Relaxed structures: PtHgF6

In PtHgF6, every Hg atom was replaced by Zn or Cd. Each began in the structure of PtHgF6, and the atoms and the lattice relaxed within its symmetry.

PtHgF6 (R-3), relaxed in LDA (our DFT code):
{"group": "R-3", "cell": {"a": 4.973, "c": 14.733}, "sites": [["F", "18f", 0.0042, 0.3752, 0.0894], ["Hg", "3a", 0, 0, 0], ["Pt", "3b", 0, 0, 0.5]]}

PtZnF6 (R-3), relaxed in r2SCAN (our DFT code):
{"group": "R-3", "cell": {"a": 4.97, "c": 13.788}, "sites": [["F", "18f", 0.0084, 0.3555, 0.2489], ["Pt", "3b", 0, 0, 0.5], ["Zn", "3a", 0, 0, 0]]}

PtCdF6 (R-3), relaxed in r2SCAN (our DFT code):
{"group": "R-3", "cell": {"a": 5.105, "c": 14.665}, "sites": [["Cd", "3a", 0, 0, 0], ["F", "18f", 0.0113, 0.3132, 0.422], ["Pt", "3b", 0, 0, 0.5]]}

PtCdF6 (R-3), relaxed in LDA (our DFT code):
{"group": "R-3", "cell": {"a": 4.945, "c": 14.478}, "sites": [["Cd", "3a", 0, 0, 0], ["F", "18f", 0.0079, 0.3652, 0.0881], ["Pt", "3b", 0, 0, 0.5]]}

PtZnF6 (R-3), held on the lattice of PtHgF6, relaxed in r2SCAN (our DFT code):
{"group": "R-3", "cell": {"a": 5.126, "c": 14.902}, "sites": [["F", "18f", 0.0067, 0.6115, 0.247], ["Pt", "3b", 0, 0, 0.5], ["Zn", "3a", 0, 0, 0]]}

PtZnF6 (R-3), held on the lattice of PtHgF6, relaxed in PBEsol (VASP):
{"group": "R-3", "cell": {"a": 5.154, "c": 14.845}, "sites": [["F", "18f", 0.0071, 0.3948, 0.2471], ["Pt", "3b", 0, 0, 0.5], ["Zn", "3a", 0, 0, 0]]}
